Relaxed structures: In3Al3As4P2

Hydrostatic pressure was applied to In3Al3As4P2. The atoms and the lattice relaxed at each pressure.

In3Al3As4P2 (Cm), at 0.5 GPa, relaxed in r2SCAN (VASP):
{"group": "Cm", "cell": {"a": 15.229, "b": 4.094, "c": 9.785, "beta": 105.89}, "sites": [["Al", "2a", 0.2262, 0, 0.4348], ["Al", "2a", 0.2805, 0, 0.0679], ["Al", "2a", 0.4385, 0.5, 0.3907], ["As", "2a", 0.0688, 0, 0.2843], ["As", "2a", 0.1891, 0.5, 0.9918], ["As", "2a", 0.2366, 0.5, 0.5754], ["As", "2a", 0.3972, 0, 0.9387], ["In", "2a", 0.0576, 0.5, 0.1178], ["In", "2a", 0.1106, 0.5, 0.7122], ["In", "2a", 0.3892, 0.5, 0.7745], ["P", "2a", 0.0093, 0, 0.6394], ["P", "2a", 0.3483, 0, 0.3205]]}

In3Al3As4P2 (Cm), at 0.5 GPa, relaxed in PBEsol (GPAW):
{"group": "Cm", "cell": {"a": 15.189, "b": 4.088, "c": 9.752, "beta": 105.88}, "sites": [["Al", "2a", 0.2264, 0, 0.4348], ["Al", "2a", 0.2801, 0, 0.0677], ["Al", "2a", 0.4381, 0.5, 0.391], ["As", "2a", 0.0686, 0, 0.2837], ["As", "2a", 0.1884, 0.5, 0.9908], ["As", "2a", 0.2368, 0.5, 0.5764], ["As", "2a", 0.3975, 0, 0.9383], ["In", "2a", 0.0577, 0.5, 0.1177], ["In", "2a", 0.1105, 0.5, 0.7118], ["In", "2a", 0.3896, 0.5, 0.7748], ["P", "2a", 0.0098, 0, 0.6404], ["P", "2a", 0.3486, 0, 0.3207]]}

In3Al3As4P2 (Cm), at 1 GPa, relaxed in r2SCAN (VASP):
{"group": "Cm", "cell": {"a": 15.196, "b": 4.084, "c": 9.763, "beta": 105.9}, "sites": [["Al", "2a", 0.2263, 0, 0.4348], ["Al", "2a", 0.2805, 0, 0.0679], ["Al", "2a", 0.4384, 0.5, 0.3906], ["As", "2a", 0.0688, 0, 0.2845], ["As", "2a", 0.1891, 0.5, 0.9918], ["As", "2a", 0.2366, 0.5, 0.5754], ["As", "2a", 0.3971, 0, 0.9388], ["In", "2a", 0.0576, 0.5, 0.1178], ["In", "2a", 0.1107, 0.5, 0.7122], ["In", "2a", 0.3893, 0.5, 0.7745], ["P", "2a", 0.0094, 0, 0.6394], ["P", "2a", 0.3483, 0, 0.3205]]}

In3Al3As4P2 (Cm), at 1 GPa, relaxed in PBEsol (GPAW):
{"group": "Cm", "cell": {"a": 15.155, "b": 4.078, "c": 9.729, "beta": 105.9}, "sites": [["Al", "2a", 0.2264, 0, 0.4347], ["Al", "2a", 0.2801, 0, 0.0677], ["Al", "2a", 0.438, 0.5, 0.391], ["As", "2a", 0.0686, 0, 0.2839], ["As", "2a", 0.1883, 0.5, 0.9907], ["As", "2a", 0.2369, 0.5, 0.5763], ["As", "2a", 0.3974, 0, 0.9384], ["In", "2a", 0.0577, 0.5, 0.1177], ["In", "2a", 0.1106, 0.5, 0.7117], ["In", "2a", 0.3897, 0.5, 0.7749], ["P", "2a", 0.0098, 0, 0.6403], ["P", "2a", 0.3486, 0, 0.3207]]}

In3Al3As4P2 (Cm), at 1.5 GPa, relaxed in r2SCAN (VASP):
{"group": "Cm", "cell": {"a": 15.163, "b": 4.075, "c": 9.742, "beta": 105.92}, "sites": [["Al", "2a", 0.2263, 0, 0.4347], ["Al", "2a", 0.2804, 0, 0.0679], ["Al", "2a", 0.4383, 0.5, 0.3906], ["As", "2a", 0.0687, 0, 0.2846], ["As", "2a", 0.189, 0.5, 0.9917], ["As", "2a", 0.2367, 0.5, 0.5753], ["As", "2a", 0.397, 0, 0.9388], ["In", "2a", 0.0576, 0.5, 0.1177], ["In", "2a", 0.1108, 0.5, 0.7122], ["In", "2a", 0.3895, 0.5, 0.7745], ["P", "2a", 0.0094, 0, 0.6394], ["P", "2a", 0.3483, 0, 0.3205]]}

In3Al3As4P2 (Cm), at 1.5 GPa, relaxed in PBEsol (GPAW):
{"group": "Cm", "cell": {"a": 15.122, "b": 4.069, "c": 9.707, "beta": 105.91}, "sites": [["Al", "2a", 0.2265, 0, 0.4347], ["Al", "2a", 0.28, 0, 0.0677], ["Al", "2a", 0.438, 0.5, 0.3909], ["As", "2a", 0.0685, 0, 0.284], ["As", "2a", 0.1883, 0.5, 0.9906], ["As", "2a", 0.237, 0.5, 0.5763], ["As", "2a", 0.3973, 0, 0.9385], ["In", "2a", 0.0576, 0.5, 0.1176], ["In", "2a", 0.1107, 0.5, 0.7117], ["In", "2a", 0.3899, 0.5, 0.7749], ["P", "2a", 0.0099, 0, 0.6403], ["P", "2a", 0.3486, 0, 0.3207]]}

In3Al3As4P2 (Cm), at 2 GPa, relaxed in r2SCAN (VASP):
{"group": "Cm", "cell": {"a": 15.132, "b": 4.066, "c": 9.721, "beta": 105.93}, "sites": [["Al", "2a", 0.2263, 0, 0.4347], ["Al", "2a", 0.2803, 0, 0.068], ["Al", "2a", 0.4383, 0.5, 0.3906], ["As", "2a", 0.0687, 0, 0.2847], ["As", "2a", 0.189, 0.5, 0.9917], ["As", "2a", 0.2367, 0.5, 0.5753], ["As", "2a", 0.3969, 0, 0.9388], ["In", "2a", 0.0576, 0.5, 0.1177], ["In", "2a", 0.1109, 0.5, 0.7122], ["In", "2a", 0.3895, 0.5, 0.7746], ["P", "2a", 0.0095, 0, 0.6394], ["P", "2a", 0.3483, 0, 0.3205]]}

In3Al3As4P2 (Cm), at 2 GPa, relaxed in PBEsol (GPAW):
{"group": "Cm", "cell": {"a": 15.09, "b": 4.059, "c": 9.685, "beta": 105.93}, "sites": [["Al", "2a", 0.2265, 0, 0.4346], ["Al", "2a", 0.2799, 0, 0.0677], ["Al", "2a", 0.4379, 0.5, 0.3908], ["As", "2a", 0.0685, 0, 0.2842], ["As", "2a", 0.1882, 0.5, 0.9906], ["As", "2a", 0.237, 0.5, 0.5763], ["As", "2a", 0.3972, 0, 0.9385], ["In", "2a", 0.0576, 0.5, 0.1176], ["In", "2a", 0.1108, 0.5, 0.7116], ["In", "2a", 0.39, 0.5, 0.775], ["P", "2a", 0.0099, 0, 0.6403], ["P", "2a", 0.3486, 0, 0.3207]]}
